Relaxed structures: SrPtAs

The outermost plane of Sr on both faces of a (11-20) film of SrPtAs was replaced by Na, Ca or Ba. The film has 15 atoms in its cell. They relaxed, at the in-plane lattice that an earlier step gave it.

A (11-20) film of SrPtAs, about 11 Å thick (on the ordered crystal's own axes), relaxed in PBEsol:
15
Lattice="4.4192 0 0 0 7.3635 0 0 0 21.5026" pbc="T T F"
As 2.21 6.122 6.272
Sr 0 3.536 6.567
Pt 2.21 1.087 6.929
Pt 2.21 5.053 8.437
Sr 0 7.342 8.644
As 2.21 2.627 8.763
Pt 2.21 1.188 10.751
Sr 0 3.776 10.751
As 2.21 6.09 10.751
As 2.21 2.627 12.74
Sr 0 7.342 12.859
Pt 2.21 5.053 13.065
Pt 2.21 1.087 14.574
Sr 0 3.536 14.935
As 2.21 6.122 15.23

A (11-20) film of SrPtAs, about 11 Å thick (on the ordered crystal's own axes), relaxed in r2SCAN:
15
Lattice="4.4192 0 0 0 7.3635 0 0 0 21.5026" pbc="T T F"
As 2.21 6.123 6.225
Sr 0 3.543 6.487
Pt 2.21 1.101 6.875
Pt 2.21 5.051 8.391
Sr 0 7.342 8.621
As 2.21 2.617 8.738
Pt 2.21 1.185 10.751
Sr 0 3.769 10.751
As 2.21 6.082 10.751
As 2.21 2.617 12.765
Sr 0 7.342 12.882
Pt 2.21 5.051 13.111
Pt 2.21 1.101 14.628
Sr 0 3.543 15.015
As 2.21 6.123 15.277

A (11-20) film of SrPtAs, about 11 Å thick (on the ordered crystal's own axes), with Na for the outermost Sr, relaxed in PBEsol:
15
Lattice="4.4192 0 0 0 7.3635 0 0 0 21.9566" pbc="T T F"
As 2.21 6.181 6.68
Na 0 3.616 6.921
Pt 2.21 1.127 7.105
Pt 2.21 4.955 8.705
Sr 0 7.335 8.867
As 2.21 2.555 8.976
Pt 2.21 1.204 10.978
Sr 0 3.761 10.978
As 2.21 6.088 10.978
As 2.21 2.555 12.981
Sr 0 7.335 13.09
Pt 2.21 4.955 13.251
Pt 2.21 1.127 14.852
Na 0 3.616 15.036
As 2.21 6.181 15.277

A (11-20) film of SrPtAs, about 11 Å thick (on the ordered crystal's own axes), with Na for the outermost Sr, relaxed in r2SCAN:
15
Lattice="4.4192 0 0 0 7.3635 0 0 0 21.9566" pbc="T T F"
As 2.21 6.208 6.645
Na 0 3.633 6.862
Pt 2.21 1.165 7.008
Pt 2.21 4.915 8.62
As 2.21 2.512 8.939
Sr 0 7.319 8.852
Pt 2.21 1.243 10.978
Sr 0 3.761 10.978
As 2.21 6.083 10.978
As 2.21 2.512 13.018
Sr 0 7.319 13.104
Pt 2.21 4.915 13.337
Pt 2.21 1.165 14.949
Na 0 3.633 15.095
As 2.21 6.208 15.312

A (11-20) film of SrPtAs, about 11 Å thick (on the ordered crystal's own axes), with Ca for the outermost Sr, relaxed in PBEsol:
15
Lattice="4.4192 0 0 0 7.3635 0 0 0 21.9566" pbc="T T F"
As 2.21 6.188 6.567
Pt 2.21 1.202 7.044
Ca 0 3.562 7.035
Pt 2.21 4.987 8.625
Sr 0 7.346 8.846
As 2.21 2.548 9.001
Pt 2.21 1.139 10.978
Sr 0 3.739 10.978
As 2.21 6.043 10.978
As 2.21 2.548 12.956
Sr 0 7.346 13.111
Pt 2.21 4.987 13.331
Pt 2.21 1.202 14.912
Ca 0 3.562 14.921
As 2.21 6.188 15.389

A (11-20) film of SrPtAs, about 11 Å thick (on the ordered crystal's own axes), with Ca for the outermost Sr, relaxed in r2SCAN:
15
Lattice="4.4192 0 0 0 7.3635 0 0 0 21.9566" pbc="T T F"
As 2.21 6.182 6.52
Pt 2.21 1.209 6.994
Ca 0 3.572 6.961
Pt 2.21 4.981 8.579
Sr 0 7.342 8.828
As 2.21 2.538 8.968
Pt 2.21 1.158 10.978
Sr 0 3.737 10.978
As 2.21 6.047 10.978
As 2.21 2.538 12.989
Sr 0 7.342 13.128
Pt 2.21 4.981 13.378
Pt 2.21 1.209 14.963
Ca 0 3.572 14.995
As 2.21 6.182 15.436

A (11-20) film of SrPtAs, about 11 Å thick (on the ordered crystal's own axes), with Ba for the outermost Sr, relaxed in PBEsol:
15
Lattice="4.4192 0 0 0 7.3635 0 0 0 21.9566" pbc="T T F"
As 2.21 6.133 6.502
Ba 0 3.475 6.569
Pt 2.21 1.079 7.166
Pt 2.21 5.065 8.673
Sr 0 7.342 8.883
As 2.21 2.648 8.992
Pt 2.21 1.209 10.978
Sr 0 3.788 10.978
As 2.21 6.109 10.978
As 2.21 2.648 12.965
Sr 0 7.342 13.074
Pt 2.21 5.065 13.283
Pt 2.21 1.079 14.791
Ba 0 3.475 15.387
As 2.21 6.133 15.455

A (11-20) film of SrPtAs, about 11 Å thick (on the ordered crystal's own axes), with Ba for the outermost Sr, relaxed in r2SCAN:
15
Lattice="4.4192 0 0 0 7.3635 0 0 0 21.9566" pbc="T T F"
As 2.21 6.136 6.449
Ba 0 3.475 6.47
Pt 2.21 1.084 7.121
Pt 2.21 5.064 8.626
Sr 0 7.34 8.865
As 2.21 2.642 8.966
Pt 2.21 1.215 10.978
Sr 0 3.788 10.978
As 2.21 6.106 10.978
As 2.21 2.642 12.991
Sr 0 7.34 13.092
Pt 2.21 5.064 13.331
Pt 2.21 1.084 14.836
Ba 0 3.475 15.487
As 2.21 6.136 15.507
